Relaxed structures: V3Ag

In V3Ag, every Ag atom was replaced by Zn or Pd. Each began in the structure of V3Ag, and the atoms and the lattice relaxed within its symmetry.

V3Ag (Pm-3m), unstable to distortion according to a learned potential, relaxed in AM05 (VASP):
{"group": "Pm-3m", "cell": {"a": 3.82}, "sites": [["Ag", "1a", 0, 0, 0], ["V", "3c", 0, 0.5, 0.5]]}

V3Zn (Pm-3m), spin-polarized, unstable to distortion according to a learned potential, relaxed in PBEsol (Quantum ESPRESSO):
{"group": "Pm-3m", "cell": {"a": 3.731}, "sites": [["V", "3c", 0, 0.5, 0.5], ["Zn", "1a", 0, 0, 0]]}

V3Zn (Pm-3m), spin-polarized, unstable to distortion according to a learned potential, relaxed in AM05 (VASP):
{"group": "Pm-3m", "cell": {"a": 3.735}, "sites": [["V", "3c", 0, 0.5, 0.5], ["Zn", "1a", 0, 0, 0]]}

V3Pd (Pm-3m), unstable to distortion according to a learned potential, relaxed in PBEsol (Quantum ESPRESSO):
{"group": "Pm-3m", "cell": {"a": 3.778}, "sites": [["Pd", "1a", 0, 0, 0], ["V", "3c", 0, 0.5, 0.5]]}

V3Pd (Pm-3m), unstable to distortion according to a learned potential, relaxed in AM05 (VASP):
{"group": "Pm-3m", "cell": {"a": 3.776}, "sites": [["Pd", "1a", 0, 0, 0], ["V", "3c", 0, 0.5, 0.5]]}

V3Zn (Pm-3m), held on the lattice of V3Ag, spin-polarized, relaxed in r2SCAN (VASP):
{"group": "Pm-3m", "cell": {"a": 3.854}, "sites": [["V", "3c", 0, 0.5, 0.5], ["Zn", "1a", 0, 0, 0]]}

V3Zn (Pm-3m), held on the lattice of V3Ag, spin-polarized, relaxed in PBEsol (Quantum ESPRESSO):
{"group": "Pm-3m", "cell": {"a": 3.822}, "sites": [["V", "3c", 0, 0.5, 0.5], ["Zn", "1a", 0, 0, 0]]}

V3Zn (Pm-3m), held on the lattice of V3Ag, spin-polarized, relaxed in AM05 (VASP):
{"group": "Pm-3m", "cell": {"a": 3.82}, "sites": [["V", "3c", 0, 0.5, 0.5], ["Zn", "1a", 0, 0, 0]]}
